Relaxed structures: LaGaO3

In LaGaO3, a fraction x of the La atoms was replaced by Y. Every composition used one cell of 10 atoms with 2 of these sites, and the atoms and the lattice relaxed.

YGaO3 (I4/mcm), unstable to distortion according to a learned potential, relaxed in PBEsol (VASP):
{"group": "I4/mcm", "cell": {"a": 5.338, "c": 7.62}, "sites": [["Ga", "4c", 0, 0, 0], ["O", "4a", 0, 0, 0.25], ["O", "8h", 0.1768, 0.3232, 0], ["Y", "4b", 0, 0.5, 0.25]]}
